Relaxed structures: HfTi3C3N

Biaxial strain was applied to HfTi3C3N in the (0001) plane. Positive strain is tensile. The atoms and the rest of the lattice relaxed, so that the only stress is the imposed one.

HfTi3C3N (R3m), -0.5% biaxial strain in the (0001) plane, relaxed in PBEsol (VASP):
{"group": "R3m", "cell": {"a": 3.075, "c": 30.105}, "sites": [["C", "3a", 0, 0, 0.25], ["C", "3a", 0, 0, 0.501], ["C", "3a", 0, 0, 0.7523], ["Hf", "3a", 0, 0, 0.3757], ["N", "3a", 0, 0, 0.9974], ["Ti", "3a", 0, 0, 0.1276], ["Ti", "3a", 0, 0, 0.6215], ["Ti", "3a", 0, 0, 0.8746]]}

HfTi3C3N (R3m), -1% biaxial strain in the (0001) plane, relaxed in PBEsol (VASP):
{"group": "R3m", "cell": {"a": 3.059, "c": 30.184}, "sites": [["C", "3a", 0, 0, 0.2476], ["C", "3a", 0, 0, 0.499], ["C", "3a", 0, 0, 0.75], ["Hf", "3a", 0, 0, 0.6244], ["N", "3a", 0, 0, 0.0027], ["Ti", "3a", 0, 0, 0.1254], ["Ti", "3a", 0, 0, 0.3785], ["Ti", "3a", 0, 0, 0.8724]]}

HfTi3C3N (R3m), -1.5% biaxial strain in the (0001) plane, relaxed in PBEsol (VASP):
{"group": "R3m", "cell": {"a": 3.044, "c": 30.264}, "sites": [["C", "3a", 0, 0, 0.2476], ["C", "3a", 0, 0, 0.499], ["C", "3a", 0, 0, 0.7501], ["Hf", "3a", 0, 0, 0.6244], ["N", "3a", 0, 0, 0.0028], ["Ti", "3a", 0, 0, 0.1254], ["Ti", "3a", 0, 0, 0.3784], ["Ti", "3a", 0, 0, 0.8724]]}

HfTi3C3N (R3m), -1.5% biaxial strain in the (0001) plane, other dimensions held, relaxed in PBEsol (VASP):
{"group": "R3m", "cell": {"a": 3.044, "c": 30.028}, "sites": [["C", "3a", 0, 0, 0.2475], ["C", "3a", 0, 0, 0.4989], ["C", "3a", 0, 0, 0.7501], ["Hf", "3a", 0, 0, 0.6244], ["N", "3a", 0, 0, 0.0028], ["Ti", "3a", 0, 0, 0.1254], ["Ti", "3a", 0, 0, 0.3784], ["Ti", "3a", 0, 0, 0.8724]]}
